Tetragonal LuPd2Ga2 from first principles

LuPd2Ga2 was derived from LuPd2Si2 (I4/mmm) by replacing Si by Ga.

The geometry is from r2SCAN (our DFT code, 500 eV cutoff) under symmetry constraints. Values from PBEsol (our DFT code) follow a separate relaxation.

Computing times, on virtual CPUs of a shared AMD EPYC server
Method | k-points | One run
r2SCAN (our DFT code) | 10×10×10 | 66 s on 1 CPU
PBEsol (our DFT code) | 10×10×10 | 38 s on 1 CPU
OFR2 (VASP) | 10×10×10 | not given
MS2 (VASP) | 10×10×10 | not given
HSE06 (our DFT code) | 8×8×8 | 1.9 min on 6 CPUs
PBEsol+DMFT (w2dynamics) | 12×12×12 | not given
One run is the wall time to compute the 5-atom cell from scratch, at fixed geometry with those k-points, plus any analysis of its bands, orbitals and charges, which differs between methods. DMFT's k-points and times are for primitive cells, which can have fewer atoms, and one run covers its bands and all the iterations of its loop.

The plasma energy is the unscreened one, from the bands' slopes on the Fermi surface, which was sampled on a fine grid of its own, and not on the k-mesh. It is not the plasmon's energy, which is shifted by transitions between bands. Among metals that have been measured, Drude fits to optical data mostly come within 10% of such values for simple and noble metals. They are up to about 40% lower for transition metals and their compounds, and lower still for strongly correlated ones. The mean over directions is a root mean square. The product ρλ of resistivity and mean free path follows from the Fermi surface alone, which was sampled on a fine grid of its own, and not on the k-mesh. It assumes one mean free path λ for all electrons, and gives neither ρ nor λ by itself. The smaller it is, the less resistivity a thin film's or wire's surfaces add. As a guide to real films it is rough: among metals that have been measured, fits to resistivity against thickness match it for some, and are larger for most, at times tenfold. The mean over directions is a harmonic one.

data_LuPd2Ga2
_symmetry_space_group_name_H-M 'I4/mmm'
_symmetry_Int_Tables_number 139
_cell_length_a 4.096
_cell_length_b 4.096
_cell_length_c 10.537
_cell_angle_alpha 90
_cell_angle_beta 90
_cell_angle_gamma 90
loop_
_atom_site_label
_atom_site_fract_x
_atom_site_fract_y
_atom_site_fract_z
Ga1 0 0 0.3843
Pd1 0 0.5 0.25
Lu1 0 0 0

Method | Formation energy (eV/atom) | Volume per atom (Å³) | Drude plasma energy (mean over directions), in eV | Resistivity times mean free path, ρλ (mean over directions), in 10⁻¹⁶ Ω m²
r2SCAN | −0.763 | 17.68 | 5.10 | 12.1
PBEsol | −0.738 | 17.33 | 4.74 | 12.9

It has no band gap in r2SCAN. It has none in HSE06 either. Dynamical mean-field theory (PBEsol+DMFT in w2dynamics; U = 5.1 eV and J = 0.7 eV on Pd d; no 4f states) describes the paramagnet at 600 K. Such results depend on U and J. The paramagnet is a Fermi liquid. It has a mass enhancement of 1.0 and no large unscreened d moment.

At 0 K, PBEsol finds it unstable against strain.